Relaxed structures: SbI3

In SbI3, every I atom was replaced by Cl or Br. Each began in the structure of SbI3, and the atoms and the lattice relaxed within its symmetry.

SbI3 (P63), relaxed in PBEsol (GPAW):
{"group": "P6_3", "cell": {"a": 7.313, "c": 6.829}, "sites": [["I", "6c", 0.0056, 0.3192, 0.9801], ["Sb", "2b", "1/3", "2/3", 0.2056]]}

SbI3 (P63), relaxed in AM05 (VASP):
{"group": "P6_3", "cell": {"a": 7.652, "c": 7.279}, "sites": [["I", "6c", 0.028, 0.3375, 0.9896], ["Sb", "2b", "1/3", "2/3", 0.1773]]}

SbI3 (P63), relaxed in revTPSS (VASP):
{"group": "P6_3", "cell": {"a": 7.682, "c": 7.251}, "sites": [["I", "6c", 0.0325, 0.3366, 0.9892], ["Sb", "2b", "1/3", "2/3", 0.1785]]}

SbCl3 (P63), relaxed in PBEsol (GPAW) (doubtful):
{"group": "P6_3", "cell": {"a": 6.961, "c": 5.637}, "sites": [["Cl", "6c", 0.0742, 0.3556, 0.9776], ["Sb", "2b", "1/3", "2/3", 0.2133]]}

SbCl3 (P63), relaxed in AM05 (VASP) (doubtful: it relaxed to a cell whose proportions differ from the given one's by over 8%):
{"group": "P6_3", "cell": {"a": 7.39, "c": 6.615}, "sites": [["Cl", "6c", 0.0804, 0.3735, 0.9903], ["Sb", "2b", "1/3", "2/3", 0.1752]]}

SbBr3 (P63), relaxed in PBEsol (GPAW):
{"group": "P6_3", "cell": {"a": 7.02, "c": 6.373}, "sites": [["Br", "6c", 0.0428, 0.3352, 0.9827], ["Sb", "2b", "1/3", "2/3", 0.198]]}

SbBr3 (P63), relaxed in AM05 (VASP):
{"group": "P6_3", "cell": {"a": 7.516, "c": 6.911}, "sites": [["Br", "6c", 0.0634, 0.3566, 0.9904], ["Sb", "2b", "1/3", "2/3", 0.1749]]}

SbBr3 (P63), relaxed in revTPSS (VASP):
{"group": "P6_3", "cell": {"a": 7.575, "c": 6.631}, "sites": [["Br", "6c", 0.0706, 0.3573, 0.9873], ["Sb", "2b", "1/3", "2/3", 0.184]]}
